Relaxed structures: ZnS

In ZnS, one Zn atom in 24 (site 2 of 8) was replaced by Na, Hf or Ta. All runs used one cell of 48 atoms, in which the atoms and the lattice relaxed.

ZnS (P3m1), relaxed in r2SCANh:
{"group": "P3m1", "cell": {"a": 3.81, "c": 24.939}, "sites": [["S", "1a", 0, 0, 0.4061], ["S", "1a", 0, 0, 0.6562], ["S", "1a", 0, 0, 0.9065], ["S", "1b", "1/3", "2/3", 0.1561], ["S", "1b", "1/3", "2/3", 0.531], ["S", "1b", "1/3", "2/3", 0.7813], ["S", "1c", "2/3", "1/3", 0.0313], ["S", "1c", "2/3", "1/3", 0.2813], ["Zn", "1a", 0, 0, 0.0001], ["Zn", "1a", 0, 0, 0.4997], ["Zn", "1a", 0, 0, 0.7499], ["Zn", "1b", "1/3", "2/3", 0.2499], ["Zn", "1b", "1/3", "2/3", 0.6247], ["Zn", "1b", "1/3", "2/3", 0.8751], ["Zn", "1c", "2/3", "1/3", 0.1249], ["Zn", "1c", "2/3", "1/3", 0.3749]]}

Na substituting for Zn (site 2 of 8) in ZnS (P3m1), 1 in 24, spin-polarized, relaxed in r2SCAN:
{"group": "P31m", "cell": {"a": 6.619, "c": 25.067}, "sites": [["Na", "1a", 0, 0, 0.2477], ["S", "1a", 0, 0, 0.0944], ["S", "1a", 0, 0, 0.3516], ["S", "1a", 0, 0, 0.5946], ["S", "2b", "1/3", "2/3", 0.0894], ["S", "2b", "1/3", "2/3", 0.345], ["S", "2b", "1/3", "2/3", 0.5958], ["S", "3c", 0, 0.3311, 0.9672], ["S", "3c", 0, 0.333, 0.7192], ["S", "3c", 0, 0.6268, 0.2144], ["S", "3c", 0, 0.6638, 0.4717], ["S", "3c", 0, 0.6658, 0.8434], ["Zn", "1a", 0, 0, 0.0007], ["Zn", "1a", 0, 0, 0.5006], ["Zn", "2b", "1/3", "2/3", 0.2517], ["Zn", "2b", "1/3", "2/3", 0.5027], ["Zn", "2b", "1/3", "2/3", 0.9969], ["Zn", "3c", 0, 0.332, 0.8741], ["Zn", "3c", 0, 0.3322, 0.6259], ["Zn", "3c", 0, 0.6587, 0.1231], ["Zn", "3c", 0, 0.6664, 0.75], ["Zn", "3c", 0, 0.6676, 0.3778]]}

Na substituting for Zn (site 2 of 8) in ZnS (P3m1), 1 in 24, spin-polarized, relaxed in PBEsol:
{"group": "P31m", "cell": {"a": 6.579, "c": 24.922}, "sites": [["Na", "1a", 0, 0, 0.2476], ["S", "1a", 0, 0, 0.0944], ["S", "1a", 0, 0, 0.3517], ["S", "1a", 0, 0, 0.5946], ["S", "2b", "1/3", "2/3", 0.0892], ["S", "2b", "1/3", "2/3", 0.3452], ["S", "2b", "1/3", "2/3", 0.5959], ["S", "3c", 0, 0.3309, 0.9671], ["S", "3c", 0, 0.3329, 0.7192], ["S", "3c", 0, 0.6253, 0.2142], ["S", "3c", 0, 0.6638, 0.4718], ["S", "3c", 0, 0.6658, 0.8433], ["Zn", "1a", 0, 0, 0.0007], ["Zn", "1a", 0, 0, 0.5006], ["Zn", "2b", "1/3", "2/3", 0.252], ["Zn", "2b", "1/3", "2/3", 0.5028], ["Zn", "2b", "1/3", "2/3", 0.9967], ["Zn", "3c", 0, 0.332, 0.8741], ["Zn", "3c", 0, 0.3321, 0.6259], ["Zn", "3c", 0, 0.6585, 0.1229], ["Zn", "3c", 0, 0.6663, 0.75], ["Zn", "3c", 0, 0.6674, 0.378]]}

Na substituting for Zn (site 2 of 8) in ZnS (P3m1), 1 in 24, spin-polarized, relaxed in r2SCAN+D3(BJ)-ATM:
{"group": "P31m", "cell": {"a": 6.593, "c": 24.98}, "sites": [["Na", "1a", 0, 0, 0.2477], ["S", "1a", 0, 0, 0.0944], ["S", "1a", 0, 0, 0.3514], ["S", "1a", 0, 0, 0.5945], ["S", "2b", "1/3", "2/3", 0.0893], ["S", "2b", "1/3", "2/3", 0.3451], ["S", "2b", "1/3", "2/3", 0.5958], ["S", "3c", 0, 0.331, 0.9672], ["S", "3c", 0, 0.3329, 0.7191], ["S", "3c", 0, 0.6274, 0.2145], ["S", "3c", 0, 0.6638, 0.4716], ["S", "3c", 0, 0.6658, 0.8433], ["Zn", "1a", 0, 0, 0.0008], ["Zn", "1a", 0, 0, 0.5005], ["Zn", "2b", "1/3", "2/3", 0.2518], ["Zn", "2b", "1/3", "2/3", 0.5027], ["Zn", "2b", "1/3", "2/3", 0.9969], ["Zn", "3c", 0, 0.332, 0.8742], ["Zn", "3c", 0, 0.3321, 0.6259], ["Zn", "3c", 0, 0.6588, 0.1231], ["Zn", "3c", 0, 0.6663, 0.75], ["Zn", "3c", 0, 0.6676, 0.3778]]}

Hf substituting for Zn (site 2 of 8) in ZnS (P3m1), 1 in 24, spin-polarized, relaxed in r2SCAN:
{"group": "P31m", "cell": {"a": 6.629, "c": 25.018}, "sites": [["Hf", "1a", 0, 0, 0.2456], ["S", "1a", 0, 0, 0.0948], ["S", "1a", 0, 0, 0.3465], ["S", "1a", 0, 0, 0.5949], ["S", "2b", "1/3", "2/3", 0.0907], ["S", "2b", "1/3", "2/3", 0.3453], ["S", "2b", "1/3", "2/3", 0.5952], ["S", "3c", 0, 0.3316, 0.9679], ["S", "3c", 0, 0.3332, 0.7192], ["S", "3c", 0, 0.6447, 0.2161], ["S", "3c", 0, 0.666, 0.4709], ["S", "3c", 0, 0.666, 0.8437], ["Zn", "1a", 0, 0, 0.0001], ["Zn", "1a", 0, 0, 0.5015], ["Zn", "2b", "1/3", "2/3", 0.2523], ["Zn", "2b", "1/3", "2/3", 0.502], ["Zn", "2b", "1/3", "2/3", 0.9973], ["Zn", "3c", 0, 0.3323, 0.8743], ["Zn", "3c", 0, 0.3331, 0.6258], ["Zn", "3c", 0, 0.6601, 0.1222], ["Zn", "3c", 0, 0.6661, 0.3776], ["Zn", "3c", 0, 0.6665, 0.7501]]}

Hf substituting for Zn (site 2 of 8) in ZnS (P3m1), 1 in 24, spin-polarized, relaxed in PBEsol:
{"group": "P31m", "cell": {"a": 6.584, "c": 24.874}, "sites": [["Hf", "1a", 0, 0, 0.2445], ["S", "1a", 0, 0, 0.0945], ["S", "1a", 0, 0, 0.3448], ["S", "1a", 0, 0, 0.595], ["S", "2b", "1/3", "2/3", 0.0908], ["S", "2b", "1/3", "2/3", 0.3457], ["S", "2b", "1/3", "2/3", 0.5951], ["S", "3c", 0, 0.3318, 0.9679], ["S", "3c", 0, 0.3332, 0.7192], ["S", "3c", 0, 0.6454, 0.216], ["S", "3c", 0, 0.6661, 0.8437], ["S", "3c", 0, 0.6666, 0.4709], ["Zn", "1a", 0, 0, 0.5018], ["Zn", "1a", 0, 0, 0.9999], ["Zn", "2b", "1/3", "2/3", 0.2532], ["Zn", "2b", "1/3", "2/3", 0.5019], ["Zn", "2b", "1/3", "2/3", 0.9975], ["Zn", "3c", 0, 0.3325, 0.8744], ["Zn", "3c", 0, 0.3333, 0.6259], ["Zn", "3c", 0, 0.661, 0.1222], ["Zn", "3c", 0, 0.6665, 0.7501], ["Zn", "3c", 0, 0.6668, 0.3776]]}

Hf substituting for Zn (site 2 of 8) in ZnS (P3m1), 1 in 24, spin-polarized, relaxed in r2SCAN+D3(BJ)-ATM:
{"group": "P31m", "cell": {"a": 6.605, "c": 24.923}, "sites": [["Hf", "1a", 0, 0, 0.2453], ["S", "1a", 0, 0, 0.095], ["S", "1a", 0, 0, 0.3463], ["S", "1a", 0, 0, 0.5949], ["S", "2b", "1/3", "2/3", 0.0906], ["S", "2b", "1/3", "2/3", 0.3454], ["S", "2b", "1/3", "2/3", 0.5952], ["S", "3c", 0, 0.3314, 0.9679], ["S", "3c", 0, 0.3332, 0.7192], ["S", "3c", 0, 0.6439, 0.216], ["S", "3c", 0, 0.666, 0.8437], ["S", "3c", 0, 0.666, 0.4709], ["Zn", "1a", 0, 0, 0.0003], ["Zn", "1a", 0, 0, 0.5015], ["Zn", "2b", "1/3", "2/3", 0.2525], ["Zn", "2b", "1/3", "2/3", 0.502], ["Zn", "2b", "1/3", "2/3", 0.9973], ["Zn", "3c", 0, 0.3322, 0.8743], ["Zn", "3c", 0, 0.3331, 0.6258], ["Zn", "3c", 0, 0.6599, 0.1222], ["Zn", "3c", 0, 0.6662, 0.3776], ["Zn", "3c", 0, 0.6665, 0.7501]]}

Hf substituting for Zn (site 2 of 8) in ZnS (P3m1), 1 in 24, spin-polarized, relaxed in r2SCANh:
{"group": "P31m", "cell": {"a": 6.626, "c": 24.991}, "sites": [["Hf", "1a", 0, 0, 0.2458], ["S", "1a", 0, 0, 0.0952], ["S", "1a", 0, 0, 0.3477], ["S", "1a", 0, 0, 0.5947], ["S", "2b", "1/3", "2/3", 0.0904], ["S", "2b", "1/3", "2/3", 0.3452], ["S", "2b", "1/3", "2/3", 0.5952], ["S", "3c", 0, 0.3311, 0.9679], ["S", "3c", 0, 0.3331, 0.7192], ["S", "3c", 0, 0.6419, 0.216], ["S", "3c", 0, 0.6654, 0.4709], ["S", "3c", 0, 0.6658, 0.8437], ["Zn", "1a", 0, 0, 0.001], ["Zn", "1a", 0, 0, 0.5008], ["Zn", "2b", "1/3", "2/3", 0.2517], ["Zn", "2b", "1/3", "2/3", 0.5017], ["Zn", "2b", "1/3", "2/3", 0.9976], ["Zn", "3c", 0, 0.332, 0.8745], ["Zn", "3c", 0, 0.3328, 0.6256], ["Zn", "3c", 0, 0.6589, 0.123], ["Zn", "3c", 0, 0.6664, 0.7501], ["Zn", "3c", 0, 0.6667, 0.3771]]}

Ta substituting for Zn (site 2 of 8) in ZnS (P3m1), 1 in 24, spin-polarized, relaxed in r2SCAN:
{"group": "P31m", "cell": {"a": 6.621, "c": 24.972}, "sites": [["S", "1a", 0, 0, 0.0949], ["S", "1a", 0, 0, 0.3428], ["S", "1a", 0, 0, 0.5948], ["S", "2b", "1/3", "2/3", 0.0918], ["S", "2b", "1/3", "2/3", 0.3454], ["S", "2b", "1/3", "2/3", 0.5946], ["S", "3c", 0, 0.3321, 0.9683], ["S", "3c", 0, 0.3333, 0.7191], ["S", "3c", 0, 0.6482, 0.2173], ["S", "3c", 0, 0.6662, 0.8439], ["S", "3c", 0, 0.6671, 0.4701], ["Ta", "1a", 0, 0, 0.2445], ["Zn", "1a", 0, 0, 0.0001], ["Zn", "1a", 0, 0, 0.5014], ["Zn", "2b", "1/3", "2/3", 0.253], ["Zn", "2b", "1/3", "2/3", 0.5011], ["Zn", "2b", "1/3", "2/3", 0.9981], ["Zn", "3c", 0, 0.3326, 0.8746], ["Zn", "3c", 0, 0.3335, 0.6255], ["Zn", "3c", 0, 0.6614, 0.1233], ["Zn", "3c", 0, 0.6666, 0.75], ["Zn", "3c", 0, 0.6682, 0.3766]]}

Ta substituting for Zn (site 2 of 8) in ZnS (P3m1), 1 in 24, spin-polarized, relaxed in PBEsol (doubtful):
{"group": "P31m", "cell": {"a": 6.576, "c": 24.837}, "sites": [["S", "1a", 0, 0, 0.0941], ["S", "1a", 0, 0, 0.343], ["S", "1a", 0, 0, 0.5948], ["S", "2b", "1/3", "2/3", 0.092], ["S", "2b", "1/3", "2/3", 0.3452], ["S", "2b", "1/3", "2/3", 0.5946], ["S", "3c", 0, 0.3325, 0.9683], ["S", "3c", 0, 0.3333, 0.7191], ["S", "3c", 0, 0.6572, 0.2172], ["S", "3c", 0, 0.6664, 0.8439], ["S", "3c", 0, 0.667, 0.4702], ["Ta", "1a", 0, 0, 0.2457], ["Zn", "1a", 0, 0, 0.5015], ["Zn", "1a", 0, 0, 0.9998], ["Zn", "2b", "1/3", "2/3", 0.2522], ["Zn", "2b", "1/3", "2/3", 0.5013], ["Zn", "2b", "1/3", "2/3", 0.9984], ["Zn", "3c", 0, 0.3329, 0.8747], ["Zn", "3c", 0, 0.3335, 0.6256], ["Zn", "3c", 0, 0.6631, 0.123], ["Zn", "3c", 0, 0.6666, 0.7501], ["Zn", "3c", 0, 0.6669, 0.3768]]}

Ta substituting for Zn (site 2 of 8) in ZnS (P3m1), 1 in 24, spin-polarized, relaxed in r2SCAN+D3(BJ)-ATM:
{"group": "P31m", "cell": {"a": 6.597, "c": 24.881}, "sites": [["S", "1a", 0, 0, 0.095], ["S", "1a", 0, 0, 0.3426], ["S", "1a", 0, 0, 0.5948], ["S", "2b", "1/3", "2/3", 0.0917], ["S", "2b", "1/3", "2/3", 0.3455], ["S", "2b", "1/3", "2/3", 0.5946], ["S", "3c", 0, 0.332, 0.9683], ["S", "3c", 0, 0.3333, 0.7191], ["S", "3c", 0, 0.6477, 0.2173], ["S", "3c", 0, 0.6662, 0.8439], ["S", "3c", 0, 0.6672, 0.4701], ["Ta", "1a", 0, 0, 0.2441], ["Zn", "1a", 0, 0, 0.0002], ["Zn", "1a", 0, 0, 0.5014], ["Zn", "2b", "1/3", "2/3", 0.2532], ["Zn", "2b", "1/3", "2/3", 0.5011], ["Zn", "2b", "1/3", "2/3", 0.9981], ["Zn", "3c", 0, 0.3326, 0.8746], ["Zn", "3c", 0, 0.3335, 0.6255], ["Zn", "3c", 0, 0.6613, 0.1232], ["Zn", "3c", 0, 0.6666, 0.75], ["Zn", "3c", 0, 0.6685, 0.3766]]}

Ta substituting for Zn (site 2 of 8) in ZnS (P3m1), 1 in 24, spin-polarized, relaxed in r2SCANh:
{"group": "P31m", "cell": {"a": 6.624, "c": 24.97}, "sites": [["S", "1a", 0, 0, 0.0951], ["S", "1a", 0, 0, 0.3429], ["S", "1a", 0, 0, 0.5947], ["S", "2b", "1/3", "2/3", 0.0918], ["S", "2b", "1/3", "2/3", 0.3454], ["S", "2b", "1/3", "2/3", 0.5946], ["S", "3c", 0, 0.332, 0.9684], ["S", "3c", 0, 0.3333, 0.7191], ["S", "3c", 0, 0.6479, 0.2174], ["S", "3c", 0, 0.6662, 0.8439], ["S", "3c", 0, 0.6671, 0.4701], ["Ta", "1a", 0, 0, 0.2444], ["Zn", "1a", 0, 0, 0.0002], ["Zn", "1a", 0, 0, 0.5013], ["Zn", "2b", "1/3", "2/3", 0.253], ["Zn", "2b", "1/3", "2/3", 0.501], ["Zn", "2b", "1/3", "2/3", 0.9982], ["Zn", "3c", 0, 0.3326, 0.8746], ["Zn", "3c", 0, 0.3335, 0.6255], ["Zn", "3c", 0, 0.6612, 0.1233], ["Zn", "3c", 0, 0.6666, 0.75], ["Zn", "3c", 0, 0.6682, 0.3765]]}

Ta substituting for Zn (site 2 of 8) in ZnS (P3m1), 1 in 24, spin-polarized, relaxed in HSE06:
{"group": "P31m", "cell": {"a": 6.668, "c": 25.118}, "sites": [["S", "1a", 0, 0, 0.0952], ["S", "1a", 0, 0, 0.3425], ["S", "1a", 0, 0, 0.5947], ["S", "2b", "1/3", "2/3", 0.0921], ["S", "2b", "1/3", "2/3", 0.3455], ["S", "2b", "1/3", "2/3", 0.5945], ["S", "3c", 0, 0.3321, 0.9685], ["S", "3c", 0, 0.3333, 0.7191], ["S", "3c", 0, 0.6498, 0.2177], ["S", "3c", 0, 0.6662, 0.8439], ["S", "3c", 0, 0.6672, 0.47], ["Ta", "1a", 0, 0, 0.2444], ["Zn", "1a", 0, 0, 0.0001], ["Zn", "1a", 0, 0, 0.5013], ["Zn", "2b", "1/3", "2/3", 0.2531], ["Zn", "2b", "1/3", "2/3", 0.5009], ["Zn", "2b", "1/3", "2/3", 0.9982], ["Zn", "3c", 0, 0.3326, 0.8745], ["Zn", "3c", 0, 0.3335, 0.6254], ["Zn", "3c", 0, 0.6615, 0.1233], ["Zn", "3c", 0, 0.6666, 0.75], ["Zn", "3c", 0, 0.6684, 0.3764]]}
